Relaxed structures: MgSe

Biaxial strain was applied to MgSe in the (110) plane. Positive strain is tensile. The atoms and the rest of the lattice relaxed, so that the only stress is the imposed one.

MgSe (F-43m), +1% biaxial strain in the (110) plane, relaxed in r2SCAN (VASP):
{"group": "Imm2", "cell": {"a": 4.164, "b": 4.241, "c": 5.998}, "sites": [["Mg", "2a", 0, 0, 0.9983], ["Se", "2b", 0, 0.5, 0.7517]]}

MgSe (F-43m), +1% biaxial strain in the (110) plane, relaxed in PBEsol (Quantum ESPRESSO):
{"group": "Imm2", "cell": {"a": 4.159, "b": 4.24, "c": 5.997}, "sites": [["Mg", "2a", 0, 0, 0.9982], ["Se", "2b", 0, 0.5, 0.7518]]}

MgSe (F-43m), +1% biaxial strain in the (110) plane, relaxed in LDA (GPAW):
{"group": "Imm2", "cell": {"a": 4.111, "b": 4.192, "c": 5.928}, "sites": [["Mg", "2a", 0, 0, 0.0019], ["Se", "2b", 0, 0.5, 0.2481]]}

MgSe (F-43m), +2% biaxial strain in the (110) plane, relaxed in r2SCAN (VASP):
{"group": "Imm2", "cell": {"a": 4.131, "b": 4.283, "c": 6.058}, "sites": [["Mg", "2a", 0, 0, 0.9969], ["Se", "2b", 0, 0.5, 0.7531]]}

MgSe (F-43m), +2% biaxial strain in the (110) plane, relaxed in PBEsol (Quantum ESPRESSO):
{"group": "Imm2", "cell": {"a": 4.123, "b": 4.282, "c": 6.056}, "sites": [["Mg", "2a", 0, 0, 0.9966], ["Se", "2b", 0, 0.5, 0.7534]]}

MgSe (F-43m), +2% biaxial strain in the (110) plane, relaxed in LDA (GPAW):
{"group": "Imm2", "cell": {"a": 4.075, "b": 4.233, "c": 5.987}, "sites": [["Mg", "2a", 0, 0, 0.9965], ["Se", "2b", 0, 0.5, 0.7535]]}

MgSe (F-43m), +3% biaxial strain in the (110) plane, relaxed in r2SCAN (VASP):
{"group": "Imm2", "cell": {"a": 4.101, "b": 4.325, "c": 6.117}, "sites": [["Mg", "2a", 0, 0, 0.9957], ["Se", "2b", 0, 0.5, 0.7543]]}

MgSe (F-43m), +3% biaxial strain in the (110) plane, relaxed in PBEsol (Quantum ESPRESSO):
{"group": "Imm2", "cell": {"a": 4.09, "b": 4.324, "c": 6.115}, "sites": [["Mg", "2a", 0, 0, 0.9953], ["Se", "2b", 0, 0.5, 0.7547]]}

MgSe (F-43m), +3% biaxial strain in the (110) plane, relaxed in LDA (GPAW):
{"group": "Imm2", "cell": {"a": 4.041, "b": 4.275, "c": 6.046}, "sites": [["Mg", "2a", 0, 0, 0.9951], ["Se", "2b", 0, 0.5, 0.7549]]}

MgSe (F-43m), +3% biaxial strain in the (110) plane, other dimensions held, relaxed in r2SCAN (VASP):
{"group": "Imm2", "cell": {"a": 4.199, "b": 4.325, "c": 6.117}, "sites": [["Mg", "2a", 0, 0, 0.9978], ["Se", "2b", 0, 0.5, 0.7522]]}

MgSe (F-43m), +3% biaxial strain in the (110) plane, other dimensions held, relaxed in PBEsol (Quantum ESPRESSO):
{"group": "Imm2", "cell": {"a": 4.198, "b": 4.324, "c": 6.115}, "sites": [["Mg", "2a", 0, 0, 0.9976], ["Se", "2b", 0, 0.5, 0.7524]]}

MgSe (F-43m), +3% biaxial strain in the (110) plane, other dimensions held, relaxed in LDA (GPAW):
{"group": "Imm2", "cell": {"a": 4.15, "b": 4.275, "c": 6.046}, "sites": [["Mg", "2a", 0, 0, 0.9975], ["Se", "2b", 0, 0.5, 0.7525]]}
